Relaxed structures: La4Ti3O12

In La4Ti3O12, every Ti atom was replaced by Si, Zr or Hf. Each began in the structure of La4Ti3O12, and the atoms and the lattice relaxed within its symmetry.

La4Ti3O12 (R-3), relaxed in PBE (VASP):
{"group": "R-3", "cell": {"a": 5.599, "c": 26.363}, "sites": [["La", "6c", 0, 0, 0.1343], ["La", "6c", 0, 0, 0.2874], ["O", "18f", 0.001, 0.5642, 0.7079], ["O", "18f", 0.0054, 0.5747, 0.8778], ["Ti", "3a", 0, 0, 0], ["Ti", "6c", 0, 0, 0.4244]]}

La4Zr3O12 (R-3), relaxed in PBE (VASP):
{"group": "R-3", "cell": {"a": 5.858, "c": 26.951}, "sites": [["La", "6c", 0, 0, 0.1399], ["La", "6c", 0, 0, 0.2818], ["O", "18f", 0.0034, 0.5889, 0.2913], ["O", "18f", 0.0184, 0.4139, 0.877], ["Zr", "3a", 0, 0, 0], ["Zr", "6c", 0, 0, 0.4238]]}

La4Hf3O12 (R-3), relaxed in PBE (VASP):
{"group": "R-3", "cell": {"a": 5.817, "c": 26.939}, "sites": [["Hf", "3a", 0, 0, 0], ["Hf", "6c", 0, 0, 0.4228], ["La", "6c", 0, 0, 0.1398], ["La", "6c", 0, 0, 0.2819], ["O", "18f", 0.0034, 0.5843, 0.2916], ["O", "18f", 0.0163, 0.4159, 0.8773]]}

La4Hf3O12 (R-3), held on the lattice of La4Ti3O12, relaxed in PBE (VASP):
{"group": "R-3", "cell": {"a": 5.599, "c": 26.363}, "sites": [["Hf", "3a", 0, 0, 0], ["Hf", "6c", 0, 0, 0.4257], ["La", "6c", 0, 0, 0.1372], ["La", "6c", 0, 0, 0.2836], ["O", "18f", 0.0067, 0.5791, 0.2911], ["O", "18f", 0.0257, 0.429, 0.8757]]}
